Orthorhombic Pd5AuInSb from first principles

This crystal was built from Pd6InSb (P-6m2) by replacing 16.7% of the Pd by Au in an ordered pattern.

PBEsol: plane-wave DFT (our DFT code), gave the structure
HSE06: hybrid DFT (our DFT code), relaxed for itself
MACE-MPA-0: machine-learned potential, relaxed for itself
r2SCAN: meta-GGA DFT (our DFT code), relaxed for itself

Computing times, on virtual CPUs of a shared AMD EPYC server
Method | k-points | One run
PBEsol (our DFT code) | 8×8×9 | 2 min on 1 CPU
r2SCAN (our DFT code) | 8×8×9 | 1.7 min on 1 CPU
MS1 (VASP) | 8×8×9 | not given
HSE06 (our DFT code) | 7×7×7 | 1.8 min on 8 CPUs
MACE-MPA-0 | n/a | under 1 s on 1 CPU
One run is the wall time to compute the 8-atom cell from scratch, at fixed geometry with those k-points, plus any analysis of its bands, orbitals and charges, which differs between methods.

HSE06 tends to make a metal's bands too wide and its moments too large, so a GGA is often nearer to measurement. The density of states is a broadened average over interpolated bands, and can be 20% or more from the value at the Fermi level itself.

The crystal is orthorhombic (Amm2). Its primitive cell in extended XYZ format, in Å:
8
Lattice="5.627 0.0496 0 -2.7706 4.898 0 0 0 4.6536" pbc="T T T"
Au 1.569 2.392 0
Pd -1.297 2.437 0
Pd 0.097 4.852 0
Pd 4.163 0.895 2.327
Pd 1.358 0.869 2.327
Pd 2.783 3.337 2.327
In -2.759 4.891 0
Sb -0.087 3.349 2.327

Formation energy (eV/atom): PBEsol gives −0.387, HSE06 gives −0.533, MACE-MPA-0 gives −0.377, r2SCAN gives −0.390
Volume per atom (Å³): PBEsol gives 16.11, HSE06 gives 16.46, MACE-MPA-0 gives 17.03, r2SCAN gives 16.51
Density of states within 0.4 eV of E_F (states/eV per atom): PBEsol gives 0.43, HSE06 gives 0.33, r2SCAN gives 0.40

It has no band gap in PBEsol. It has none in HSE06 either.

At 0 K, PBEsol finds a vibration that is very soft or unstable. Its PBEsol energy of mixing from Pd6InSb and Au6InSb in the P-6m2 structure is −16 meV/atom.